RhGeS (P21/c)

RhGeS was modelled from RhSnS (P21/c) by replacing Sn by Ge.

We optimised the atoms and lattice with plane-wave r2SCAN in VASP, keeping the symmetry. We then ran the hybrid HSE06 (VASP) on the result. For comparison we relaxed it with PBEsol (VASP) and the machine-learned potential PET-MAD-S 1.6.

Computing times, on virtual CPUs of a shared AMD EPYC server
Method | k-points | One run
r2SCAN (VASP) | 6×5×6 | 4.4 min on 8 CPUs
PBEsol (VASP) | 6×5×6 | 2.6 min on 6 CPUs
SCAN (VASP) | 6×5×6 | 2.8 min on 8 CPUs
HSE06 (VASP) | 3×3×3 | 23 min on 16 CPUs
PET-MAD-S 1.6 | n/a | under 1 s on 1 CPU
One run is the wall time to compute the 12-atom cell from scratch, at fixed geometry with those k-points, plus any analysis of its bands, orbitals and charges, which differs between methods.

The formation energy's elemental references include the S8 molecule. Optical values are for the mean permittivity over polarisations, from direct transitions, broadened by 0.1 eV or more, and lack excitons, local fields and phonons. They have a k-mesh of their own (8×8×8), which can leave them a few per cent off. In tests on known crystals, the index and extinction at 193 nm were typically 0.1 off, and at times 0.6. A method whose gap is too narrow can find absorption in a crystal that is really transparent at that wavelength.

The crystal is monoclinic (P21/c). Its primitive cell in extended XYZ format, in Å:
12
Lattice="5.9325 0 0.0412 0 5.9613 0 -2.1926 0 5.5708" pbc="T T T"
S 0.266 3.72 1.741
S 3.474 2.241 3.871
S 4.57 0.74 1.086
S -0.83 5.222 4.526
Rh -0.252 3.004 3.912
Rh 3.992 2.957 1.7
Rh 2.895 0.023 4.486
Rh 0.844 5.938 1.126
Ge 0.722 0.774 3.497
Ge 3.018 5.188 2.115
Ge 1.922 3.754 4.9
Ge 1.818 2.207 0.712

Band gap (eV): r2SCAN gives 0.00, HSE06 gives 0.23
Formation energy (eV/atom): r2SCAN gives −0.578, PBEsol gives −0.602, PET-MAD-S 1.6 gives −0.570
Volume per atom (Å³): r2SCAN gives 16.46, PBEsol gives 16.12, PET-MAD-S 1.6 gives 16.60
Reflectance at 589 nm (%): r2SCAN gives 44.5
Refractive index at 589 nm: r2SCAN gives 4.27
Extinction coefficient at 193 nm: r2SCAN gives 2.13
Bulk modulus (GPa): PET-MAD-S 1.6 gives 127

It has no band gap in r2SCAN.

At 0 K, PET-MAD-S 1.6 finds no imaginary vibration at the zone centre.